Hexagonal Hf4CdSnC2 from first principles

This crystal was built from Zr4CdSnC2 (P-6m2; itself made from Zr2TlC by substitution) by replacing Zr by Hf.

Method
The geometry is from LDA (VASP, 520 eV cutoff) under symmetry constraints. Values from the machine-learned potential SevenNet-l3i5 follow a separate relaxation.

Computing times, on virtual CPUs of a shared server
Method | k-points | One run
LDA (VASP) | 13×13×3 | 3.2 min on 1 CPU
TPSS (VASP) | 13×13×3 | 13 min on 2 CPUs
SevenNet-l3i5 | n/a | under 1 s on 1 CPU
One run is the wall time to compute the 8-atom cell from scratch, at fixed geometry with those k-points, plus any analysis of its bands, orbitals and charges, which differs between methods.

The density of states is a broadened average over interpolated bands, and can be 20% or more from the value at the Fermi level itself. The formation energy's elemental references include diamond-cubic C.

Structure
data_Hf4CdSnC2
_symmetry_space_group_name_H-M 'P-6m2'
_symmetry_Int_Tables_number 187
_cell_length_a 3.261
_cell_length_b 3.261
_cell_length_c 14.468
_cell_angle_alpha 90
_cell_angle_beta 90
_cell_angle_gamma 120
loop_
_atom_site_label
_atom_site_fract_x
_atom_site_fract_y
_atom_site_fract_z
C1 0.3333 0.6667 0.252
Hf1 0.6667 0.3333 0.3361
Hf2 0 0 0.1685
Cd1 0.6667 0.3333 0
Sn1 0 0 0.5

Properties
Property | Method and value
Formation energy (eV/atom) | LDA gives −0.758, SevenNet-l3i5 gives −0.714
Volume per atom (Å³) | LDA gives 16.66, SevenNet-l3i5 gives 17.79
Bulk modulus (GPa) | SevenNet-l3i5 gives 111
Density of states at E_F (states/eV per atom) | LDA gives 0.36

It has no band gap in LDA, and the states at the Fermi level are mainly Hf d.

Stability
At 0 K, SevenNet-l3i5 finds a vibration that is very soft or unstable.